Relaxed structures: La2NiN2

In La2NiN2, one N atom in 10 was replaced by C or O. All runs used one cell of 25 atoms, in which the atoms and the lattice relaxed.

La2NiN2 (I4/mmm), relaxed in PBEsol:
{"group": "I4/mmm", "cell": {"a": 3.721, "c": 11.917}, "sites": [["La", "4e", 0, 0, 0.3543], ["N", "4e", 0, 0, 0.155], ["Ni", "2a", 0, 0, 0]]}

La2NiN2 (I4/mmm), relaxed in r2SCAN+rVV10:
{"group": "I4/mmm", "cell": {"a": 3.745, "c": 12.008}, "sites": [["La", "4e", 0, 0, 0.3543], ["N", "4e", 0, 0, 0.1552], ["Ni", "2a", 0, 0, 0]]}

La2NiN2 (I4/mmm), relaxed in HSE06:
{"group": "I4/mmm", "cell": {"a": 3.74, "c": 12.116}, "sites": [["La", "4e", 0, 0, 0.3527], ["N", "4e", 0, 0, 0.1568], ["Ni", "2a", 0, 0, 0]]}

La2NiN2 (I4/mmm), relaxed in HSEsol:
{"group": "I4/mmm", "cell": {"a": 3.711, "c": 11.982}, "sites": [["La", "4e", 0, 0, 0.3536], ["N", "4e", 0, 0, 0.1566], ["Ni", "2a", 0, 0, 0]]}

C substituting for N in La2NiN2 (I4/mmm), 1 in 10, relaxed in r2SCAN:
{"group": "I4", "cell": {"a": 8.442, "c": 12.063}, "sites": [["C", "2a", 0, 0, 0.2533], ["La", "2a", 0, 0, 0.0415], ["La", "2a", 0, 0, 0.7547], ["La", "8c", 0.1013, 0.6998, 0.5458], ["La", "8c", 0.1023, 0.6956, 0.253], ["N", "2a", 0, 0, 0.5567], ["N", "8c", 0.0988, 0.7008, 0.7451], ["N", "8c", 0.1002, 0.6989, 0.0543], ["Ni", "2a", 0, 0, 0.4022], ["Ni", "8c", 0.1005, 0.7001, 0.8996]]}

C substituting for N in La2NiN2 (I4/mmm), 1 in 10, relaxed in PBEsol:
{"group": "I4", "cell": {"a": 8.348, "c": 11.943}, "sites": [["C", "2a", 0, 0, 0.2516], ["La", "2a", 0, 0, 0.0406], ["La", "2a", 0, 0, 0.7553], ["La", "8c", 0.1012, 0.6999, 0.5455], ["La", "8c", 0.102, 0.696, 0.2536], ["N", "2a", 0, 0, 0.5568], ["N", "8c", 0.099, 0.7007, 0.7453], ["N", "8c", 0.1001, 0.699, 0.0543], ["Ni", "2a", 0, 0, 0.4021], ["Ni", "8c", 0.101, 0.6999, 0.8997]]}

C substituting for N in La2NiN2 (I4/mmm), 1 in 10, relaxed in r2SCAN+rVV10:
{"group": "I4", "cell": {"a": 8.408, "c": 12.023}, "sites": [["C", "2a", 0, 0, 0.2531], ["La", "2a", 0, 0, 0.041], ["La", "2a", 0, 0, 0.7551], ["La", "8c", 0.1013, 0.6998, 0.5453], ["La", "8c", 0.1023, 0.6956, 0.2535], ["N", "2a", 0, 0, 0.5568], ["N", "8c", 0.099, 0.7008, 0.745], ["N", "8c", 0.1002, 0.6989, 0.0545], ["Ni", "2a", 0, 0, 0.4022], ["Ni", "8c", 0.1007, 0.7001, 0.8996]]}

C substituting for N in La2NiN2 (I4/mmm), 1 in 10, relaxed in HSE06:
{"group": "I4", "cell": {"a": 8.395, "c": 12.128}, "sites": [["C", "2a", 0, 0, 0.2566], ["La", "2a", 0, 0, 0.0417], ["La", "2a", 0, 0, 0.7531], ["La", "8c", 0.1016, 0.6995, 0.5464], ["La", "8c", 0.1033, 0.6943, 0.2516], ["N", "2a", 0, 0, 0.5577], ["N", "8c", 0.0984, 0.7004, 0.7435], ["N", "8c", 0.1, 0.6997, 0.056], ["Ni", "2a", 0, 0, 0.403], ["Ni", "8c", 0.1001, 0.7004, 0.8996]]}

C substituting for N in La2NiN2 (I4/mmm), 1 in 10, relaxed in HSEsol:
{"group": "I4", "cell": {"a": 8.331, "c": 11.999}, "sites": [["C", "2a", 0, 0, 0.2561], ["La", "2a", 0, 0, 0.0406], ["La", "2a", 0, 0, 0.7541], ["La", "8c", 0.1017, 0.6994, 0.5456], ["La", "8c", 0.1032, 0.6942, 0.2524], ["N", "2a", 0, 0, 0.5574], ["N", "8c", 0.0986, 0.7004, 0.7439], ["N", "8c", 0.1, 0.6996, 0.0557], ["Ni", "2a", 0, 0, 0.4031], ["Ni", "8c", 0.1004, 0.7003, 0.8996]]}

O substituting for N in La2NiN2 (I4/mmm), 1 in 10, relaxed in r2SCAN:
{"group": "I4", "cell": {"a": 8.374, "c": 12.081}, "sites": [["La", "2a", 0, 0, 0.042], ["La", "2a", 0, 0, 0.7518], ["La", "8c", 0.0999, 0.6982, 0.5458], ["La", "8c", 0.1018, 0.6984, 0.2539], ["N", "2a", 0, 0, 0.5535], ["N", "8c", 0.0986, 0.6981, 0.745], ["N", "8c", 0.1002, 0.7029, 0.0568], ["Ni", "2a", 0, 0, 0.4016], ["Ni", "8c", 0.0995, 0.701, 0.9004], ["O", "2a", 0, 0, 0.2432]]}

O substituting for N in La2NiN2 (I4/mmm), 1 in 10, relaxed in PBEsol:
{"group": "I4", "cell": {"a": 8.291, "c": 11.944}, "sites": [["La", "2a", 0, 0, 0.0426], ["La", "2a", 0, 0, 0.752], ["La", "8c", 0.0997, 0.6983, 0.5456], ["La", "8c", 0.1017, 0.6987, 0.2543], ["N", "2a", 0, 0, 0.5536], ["N", "8c", 0.0988, 0.6982, 0.7451], ["N", "8c", 0.1003, 0.7027, 0.0565], ["Ni", "2a", 0, 0, 0.4013], ["Ni", "8c", 0.0995, 0.7008, 0.9004], ["O", "2a", 0, 0, 0.243]]}

O substituting for N in La2NiN2 (I4/mmm), 1 in 10, relaxed in r2SCAN+rVV10:
{"group": "I4", "cell": {"a": 8.34, "c": 12.04}, "sites": [["La", "2a", 0, 0, 0.0417], ["La", "2a", 0, 0, 0.7522], ["La", "8c", 0.0998, 0.6981, 0.5454], ["La", "8c", 0.1017, 0.6987, 0.2544], ["N", "2a", 0, 0, 0.5536], ["N", "8c", 0.0987, 0.6981, 0.7449], ["N", "8c", 0.1003, 0.7029, 0.0569], ["Ni", "2a", 0, 0, 0.4013], ["Ni", "8c", 0.0996, 0.7009, 0.9004], ["O", "2a", 0, 0, 0.2428]]}

O substituting for N in La2NiN2 (I4/mmm), 1 in 10, relaxed in HSE06:
{"group": "I4", "cell": {"a": 8.33, "c": 12.136}, "sites": [["La", "2a", 0, 0, 0.2427], ["La", "2a", 0, 0, 0.951], ["La", "8c", 0.1001, 0.6983, 0.7465], ["La", "8c", 0.1022, 0.6975, 0.4531], ["N", "2a", 0, 0, 0.7541], ["N", "8c", 0.0983, 0.698, 0.944], ["N", "8c", 0.1002, 0.7032, 0.258], ["Ni", "2a", 0, 0, 0.601], ["Ni", "8c", 0.0995, 0.701, 0.1005], ["O", "2a", 0, 0, 0.4428]]}

O substituting for N in La2NiN2 (I4/mmm), 1 in 10, relaxed in HSEsol:
{"group": "I4", "cell": {"a": 8.268, "c": 12.003}, "sites": [["La", "2a", 0, 0, 0.0421], ["La", "2a", 0, 0, 0.7517], ["La", "8c", 0.0999, 0.6982, 0.5458], ["La", "8c", 0.102, 0.6981, 0.2539], ["N", "2a", 0, 0, 0.5539], ["N", "8c", 0.0982, 0.6979, 0.7442], ["N", "8c", 0.1003, 0.7031, 0.0578], ["Ni", "2a", 0, 0, 0.4006], ["Ni", "8c", 0.0995, 0.7009, 0.9005], ["O", "2a", 0, 0, 0.2426]]}
